Relaxed structures: V3Pd

In V3Pd, one Pd atom in 8 was replaced by Nb or Ru. All runs used one cell of 32 atoms, in which the atoms and the lattice relaxed.

Nb substituting for Pd in V3Pd (Pm-3n), 1 in 8, relaxed in r2SCAN:
{"group": "Im-3", "cell": {"a": 9.591}, "sites": [["Nb", "2a", 0, 0, 0], ["Pd", "6b", 0, 0, 0.5], ["Pd", "8c", 0.25, 0.25, 0.25], ["V", "24g", 0, 0.2507, 0.1272], ["V", "24g", 0, 0.2513, 0.3765]]}

Nb substituting for Pd in V3Pd (Pm-3n), 1 in 8, relaxed in PBEsol:
{"group": "Im-3", "cell": {"a": 9.529}, "sites": [["Nb", "2a", 0, 0, 0], ["Pd", "6b", 0, 0, 0.5], ["Pd", "8c", 0.25, 0.25, 0.25], ["V", "24g", 0, 0.2509, 0.1269], ["V", "24g", 0, 0.2513, 0.3762]]}

Nb substituting for Pd in V3Pd (Pm-3n), 1 in 8, relaxed in r2SCAN+SOC:
{"group": "Im-3", "cell": {"a": 9.591}, "sites": [["Nb", "2a", 0, 0, 0], ["Pd", "6b", 0, 0, 0.5], ["Pd", "8c", 0.25, 0.25, 0.25], ["V", "24g", 0, 0.2507, 0.1272], ["V", "24g", 0, 0.2513, 0.3765]]}

Nb substituting for Pd in V3Pd (Pm-3n), 1 in 8, relaxed in HSE06:
{"group": "Im-3", "cell": {"a": 9.549}, "sites": [["Nb", "2a", 0, 0, 0], ["Pd", "6b", 0, 0, 0.5], ["Pd", "8c", 0.25, 0.25, 0.25], ["V", "24g", 0, 0.2489, 0.1288], ["V", "24g", 0, 0.2511, 0.377]]}

Nb substituting for Pd in V3Pd (Pm-3n), 1 in 8, relaxed in HISS:
{"group": "Im-3", "cell": {"a": 9.538}, "sites": [["Nb", "2a", 0, 0, 0], ["Pd", "6b", 0, 0, 0.5], ["Pd", "8c", 0.25, 0.25, 0.25], ["V", "24g", 0, 0.2503, 0.1322], ["V", "24g", 0, 0.251, 0.3759]]}

Ru substituting for Pd in V3Pd (Pm-3n), 1 in 8, relaxed in r2SCAN:
{"group": "Im-3", "cell": {"a": 9.552}, "sites": [["Pd", "6b", 0, 0, 0.5], ["Pd", "8c", 0.25, 0.25, 0.25], ["Ru", "2a", 0, 0, 0], ["V", "24g", 0, 0.2468, 0.1246], ["V", "24g", 0, 0.2506, 0.3752]]}

Ru substituting for Pd in V3Pd (Pm-3n), 1 in 8, relaxed in PBEsol:
{"group": "Im-3", "cell": {"a": 9.491}, "sites": [["Pd", "6b", 0, 0, 0.5], ["Pd", "8c", 0.25, 0.25, 0.25], ["Ru", "2a", 0, 0, 0], ["V", "24g", 0, 0.247, 0.1244], ["V", "24g", 0, 0.2505, 0.3753]]}

Ru substituting for Pd in V3Pd (Pm-3n), 1 in 8, relaxed in r2SCAN+SOC:
{"group": "Im-3", "cell": {"a": 9.552}, "sites": [["Pd", "6b", 0, 0, 0.5], ["Pd", "8c", 0.25, 0.25, 0.25], ["Ru", "2a", 0, 0, 0], ["V", "24g", 0, 0.2469, 0.1246], ["V", "24g", 0, 0.2505, 0.3752]]}

Ru substituting for Pd in V3Pd (Pm-3n), 1 in 8, relaxed in HSE06:
{"group": "Im-3", "cell": {"a": 9.507}, "sites": [["Pd", "6b", 0, 0, 0.5], ["Pd", "8c", 0.25, 0.25, 0.25], ["Ru", "2a", 0, 0, 0], ["V", "24g", 0, 0.2457, 0.1256], ["V", "24g", 0, 0.2504, 0.376]]}

Ru substituting for Pd in V3Pd (Pm-3n), 1 in 8, relaxed in HISS:
{"group": "Im-3", "cell": {"a": 9.49}, "sites": [["Pd", "6b", 0, 0, 0.5], ["Pd", "8c", 0.25, 0.25, 0.25], ["Ru", "2a", 0, 0, 0], ["V", "24g", 0, 0.2467, 0.1239], ["V", "24g", 0, 0.2503, 0.3738]]}
